Crystal record: HgMg4Se5 (I-4m2)

HgMg4Se5 was derived from PbZn4Te5 (I-4m2; itself made from MgHg4Te5 by substitution) by replacing Te by Se, then replacing Pb by Hg, then replacing Zn by Mg.

Method
VASP relaxed the cell in HSE06, with PBE PAW potentials (Mg, Se, Hg), a 450 eV cutoff, Gaussian smearing of 0.02 eV, 25% exact exchange screened at 0.2 1/Å, and energies, forces and stresses corrected to twice the k-points along each axis by r2SCAN's change. A copy was also relaxed with r2SCAN (VASP) and the machine-learned potential PET-OMat-S.

Computing times, on virtual CPUs of a shared Intel Xeon server
Method | k-points | One run
HSE06 (VASP) | 4×4×4 | 3.8 min on 16 CPUs
r2SCAN (VASP) | 6×6×6 | 4.1 min on 2 CPUs
r2SCANh (VASP) | 3×3×3 | 3.2 min on 2 CPUs
PET-OMat-S | n/a | under 1 s on 1 CPU
One run is the wall time to compute the 10-atom cell from scratch, at fixed geometry with those k-points, plus any analysis of its bands, orbitals and charges, which differs between methods. Semilocal runs correct the energies, forces and stresses of HSE06 (VASP) for a coarse k-mesh, and a single run's time leaves them out.

Spin-orbit coupling is left out of the properties listed below, though the crystal holds Hg. The HSE06 k-mesh is coarse, which can put its gap about 0.05 eV off.

Structure
data_HgMg4Se5
_symmetry_space_group_name_H-M 'I-4m2'
_symmetry_Int_Tables_number 119
_cell_length_a 4.25
_cell_length_b 4.25
_cell_length_c 29.78
_cell_angle_alpha 90
_cell_angle_beta 90
_cell_angle_gamma 90
loop_
_atom_site_label
_atom_site_fract_x
_atom_site_fract_y
_atom_site_fract_z
Mg1 0 0 0.1026
Mg2 0 0 0.2991
Se1 0 0.5 0.25
Se2 0.5 0 0.1517
Se3 0 0.5 0.054
Hg1 0 0 0.5

Stability
At 0 K, PET-OMat-S finds no imaginary vibration in a supercell of 40 atoms.

Properties
Property | Method and value
Band gap (eV) | HSE06 gives 2.32, r2SCAN gives 1.87
Formation energy (eV/atom) | HSE06 gives −1.190, r2SCAN gives −1.217, PET-OMat-S gives −1.034
Volume per atom (Å³) | HSE06 gives 26.90, r2SCAN gives 26.85, PET-OMat-S gives 27.71
Bulk modulus (GPa) | PET-OMat-S gives 44

In HSE06 the gap is direct; the valence edge is mainly Se p. vdW-DF3-opt2 typically makes a semiconductor's gap 1.2 eV too narrow. VdW-DF3-opt2 in the program Quantum ESPRESSO disagrees on the band gap, giving 1.28 eV.